Relaxed structures: W3MoSi2C6

One point defect at a time was put into W3MoSi2C6: C vacancy (site 6 of 6); Si vacancy (site 1 of 2); W vacancy (site 2 of 3). The perfect cell has 48 atoms. Its lattice was held, and the atoms relaxed.

W3MoSi2C6 (P3m1), relaxed in PBEsol:
{"group": "P3m1", "cell": {"a": 3.09, "c": 17.099}, "sites": [["C", "1a", 0, 0, 0.3827], ["C", "1a", 0, 0, 0.8841], ["C", "1b", "1/3", "2/3", 0.059], ["C", "1b", "1/3", "2/3", 0.7102], ["C", "1c", "2/3", "1/3", 0.2044], ["C", "1c", "2/3", "1/3", 0.5304], ["Mo", "1a", 0, 0, 0.9998], ["Si", "1a", 0, 0, 0.4973], ["Si", "1b", "1/3", "2/3", 0.1699], ["W", "1b", "1/3", "2/3", 0.8279], ["W", "1c", "2/3", "1/3", 0.3271], ["W", "1c", "2/3", "1/3", 0.6532]]}

A neutral C vacancy (site 6 of 6) in W3MoSi2C6 (P3m1), 48-atom cell, relaxed in r2SCAN:
{"group": "P3m1", "cell": {"a": 6.223, "c": 17.068}, "sites": [["C", "1a", 0, 0, 0.2801], ["C", "1b", "1/3", "2/3", 0.1081], ["C", "1b", "1/3", "2/3", 0.6197], ["C", "1c", "2/3", "1/3", 0.468], ["C", "1c", "2/3", "1/3", 0.7971], ["C", "3d", 0.0035, 0.5017, 0.2948], ["C", "3d", 0.1679, 0.3358, 0.4696], ["C", "3d", 0.1715, 0.3431, 0.7975], ["C", "3d", 0.3442, 0.1721, 0.6141], ["C", "3d", 0.3533, 0.1766, 0.1212], ["C", "3d", 0.5051, 0.0102, 0.9439], ["Mo", "1b", "1/3", "2/3", 0.9929], ["Mo", "3d", 0.3354, 0.1677, 0.0066], ["Si", "1a", 0, 0, 0.7948], ["Si", "1b", "1/3", "2/3", 0.5067], ["Si", "3d", 0.3334, 0.1667, 0.5005], ["Si", "3d", 0.5017, 0.0034, 0.8329], ["W", "1a", 0, 0, 0.1627], ["W", "1c", "2/3", "1/3", 0.3466], ["W", "1c", "2/3", "1/3", 0.6717], ["W", "3d", 0.0189, 0.5095, 0.1762], ["W", "3d", 0.1578, 0.3156, 0.3456], ["W", "3d", 0.1585, 0.317, 0.6724]]}

A neutral C vacancy (site 6 of 6) in W3MoSi2C6 (P3m1), 48-atom cell, relaxed in PBEsol:
{"group": "P3m1", "cell": {"a": 6.18, "c": 17.099}, "sites": [["C", "1a", 0, 0, 0.283], ["C", "1b", "1/3", "2/3", 0.1093], ["C", "1b", "1/3", "2/3", 0.6193], ["C", "1c", "2/3", "1/3", 0.4678], ["C", "1c", "2/3", "1/3", 0.7969], ["C", "3d", 0.0023, 0.5011, 0.2931], ["C", "3d", 0.1678, 0.3356, 0.4691], ["C", "3d", 0.1719, 0.3438, 0.797], ["C", "3d", 0.3438, 0.1719, 0.6145], ["C", "3d", 0.3495, 0.1748, 0.1193], ["C", "3d", 0.5052, 0.0104, 0.9438], ["Mo", "1b", "1/3", "2/3", 0.9941], ["Mo", "3d", 0.3325, 0.1663, 0.0058], ["Si", "1a", 0, 0, 0.7965], ["Si", "1b", "1/3", "2/3", 0.5062], ["Si", "3d", 0.3337, 0.1668, 0.5012], ["Si", "3d", 0.5016, 0.0033, 0.8332], ["W", "1a", 0, 0, 0.1657], ["W", "1c", "2/3", "1/3", 0.3471], ["W", "1c", "2/3", "1/3", 0.673], ["W", "3d", 0.0146, 0.5073, 0.1753], ["W", "3d", 0.1597, 0.3195, 0.673], ["W", "3d", 0.1606, 0.3213, 0.3465]]}

A neutral Si vacancy (site 1 of 2) in W3MoSi2C6 (P3m1), 48-atom cell, relaxed in r2SCAN:
{"group": "P3m1", "cell": {"a": 6.223, "c": 17.068}, "sites": [["C", "1a", 0, 0, 0.3003], ["C", "1a", 0, 0, 0.9561], ["C", "1b", "1/3", "2/3", 0.122], ["C", "1b", "1/3", "2/3", 0.6177], ["C", "1c", "2/3", "1/3", 0.4718], ["C", "1c", "2/3", "1/3", 0.7952], ["C", "3d", 0.0084, 0.5042, 0.9392], ["C", "3d", 0.1658, 0.3316, 0.4719], ["C", "3d", 0.1832, 0.3663, 0.7855], ["C", "3d", 0.314, 0.157, 0.1158], ["C", "3d", 0.3419, 0.1709, 0.6193], ["C", "3d", 0.5042, 0.0084, 0.2872], ["Mo", "1b", "1/3", "2/3", 0.0035], ["Mo", "3d", 0.3404, 0.1702, 0.9977], ["Si", "1b", "1/3", "2/3", 0.5033], ["Si", "3d", 0.3338, 0.1669, 0.5038], ["Si", "3d", 0.5017, 0.0034, 0.8295], ["W", "1a", 0, 0, 0.1807], ["W", "1c", "2/3", "1/3", 0.3464], ["W", "1c", "2/3", "1/3", 0.6716], ["W", "3d", 0.166, 0.332, 0.674], ["W", "3d", 0.1756, 0.3513, 0.3465], ["W", "3d", 0.5064, 0.0127, 0.1685]]}

A neutral Si vacancy (site 1 of 2) in W3MoSi2C6 (P3m1), 48-atom cell, relaxed in PBEsol:
{"group": "P3m1", "cell": {"a": 6.18, "c": 17.099}, "sites": [["C", "1a", 0, 0, 0.3002], ["C", "1a", 0, 0, 0.9537], ["C", "1b", "1/3", "2/3", 0.1224], ["C", "1b", "1/3", "2/3", 0.6176], ["C", "1c", "2/3", "1/3", 0.4706], ["C", "1c", "2/3", "1/3", 0.7954], ["C", "3d", 0.0103, 0.5051, 0.9397], ["C", "3d", 0.1659, 0.3318, 0.4709], ["C", "3d", 0.1821, 0.3643, 0.7861], ["C", "3d", 0.3123, 0.1561, 0.1149], ["C", "3d", 0.342, 0.171, 0.6184], ["C", "3d", 0.5038, 0.0075, 0.2869], ["Mo", "1b", "1/3", "2/3", 0.0049], ["Mo", "3d", 0.3397, 0.1699, 0.9978], ["Si", "1b", "1/3", "2/3", 0.5034], ["Si", "3d", 0.3341, 0.167, 0.5036], ["Si", "3d", 0.502, 0.004, 0.8302], ["W", "1a", 0, 0, 0.1812], ["W", "1c", "2/3", "1/3", 0.3468], ["W", "1c", "2/3", "1/3", 0.6723], ["W", "3d", 0.1657, 0.3314, 0.6745], ["W", "3d", 0.1752, 0.3503, 0.347], ["W", "3d", 0.5069, 0.0138, 0.1689]]}

A neutral W vacancy (site 2 of 3) in W3MoSi2C6 (P3m1), 48-atom cell, relaxed in r2SCAN:
{"group": "P3m1", "cell": {"a": 6.223, "c": 17.068}, "sites": [["C", "1a", 0, 0, 0.4739], ["C", "1a", 0, 0, 0.8003], ["C", "1b", "1/3", "2/3", 0.2795], ["C", "1b", "1/3", "2/3", 0.9443], ["C", "1c", "2/3", "1/3", 0.1056], ["C", "1c", "2/3", "1/3", 0.619], ["C", "3d", 0.0001, 0.5001, 0.4699], ["C", "3d", 0.0033, 0.5016, 0.7933], ["C", "3d", 0.1563, 0.3126, 0.1215], ["C", "3d", 0.177, 0.354, 0.6175], ["C", "3d", 0.3257, 0.1629, 0.9394], ["C", "3d", 0.3323, 0.1661, 0.2948], ["Mo", "1c", "2/3", "1/3", 0.9891], ["Mo", "3d", 0.1647, 0.3294, 0.0042], ["Si", "1b", "1/3", "2/3", 0.8322], ["Si", "1c", "2/3", "1/3", 0.5023], ["Si", "3d", 0.1676, 0.3353, 0.5055], ["Si", "3d", 0.3286, 0.1643, 0.8268], ["W", "1a", 0, 0, 0.3491], ["W", "1b", "1/3", "2/3", 0.1607], ["W", "3d", 0.0079, 0.5039, 0.6697], ["W", "3d", 0.0164, 0.5082, 0.3446], ["W", "3d", 0.3549, 0.1775, 0.1749]]}

A neutral W vacancy (site 2 of 3) in W3MoSi2C6 (P3m1), 48-atom cell, relaxed in PBEsol:
{"group": "P3m1", "cell": {"a": 6.18, "c": 17.099}, "sites": [["C", "1a", 0, 0, 0.4737], ["C", "1a", 0, 0, 0.7999], ["C", "1b", "1/3", "2/3", 0.2813], ["C", "1b", "1/3", "2/3", 0.9442], ["C", "1c", "2/3", "1/3", 0.1062], ["C", "1c", "2/3", "1/3", 0.6179], ["C", "3d", 0.0007, 0.5004, 0.4694], ["C", "3d", 0.0035, 0.5018, 0.793], ["C", "3d", 0.1572, 0.3145, 0.1202], ["C", "3d", 0.1758, 0.3516, 0.6181], ["C", "3d", 0.3251, 0.1626, 0.939], ["C", "3d", 0.3318, 0.1659, 0.2937], ["Mo", "1c", "2/3", "1/3", 0.9902], ["Mo", "3d", 0.1646, 0.3291, 0.0038], ["Si", "1b", "1/3", "2/3", 0.8326], ["Si", "1c", "2/3", "1/3", 0.5019], ["Si", "3d", 0.1677, 0.3354, 0.5058], ["Si", "3d", 0.3301, 0.165, 0.8268], ["W", "1a", 0, 0, 0.3498], ["W", "1b", "1/3", "2/3", 0.163], ["W", "3d", 0.0058, 0.5029, 0.6704], ["W", "3d", 0.013, 0.5065, 0.3456], ["W", "3d", 0.3524, 0.1762, 0.1747]]}
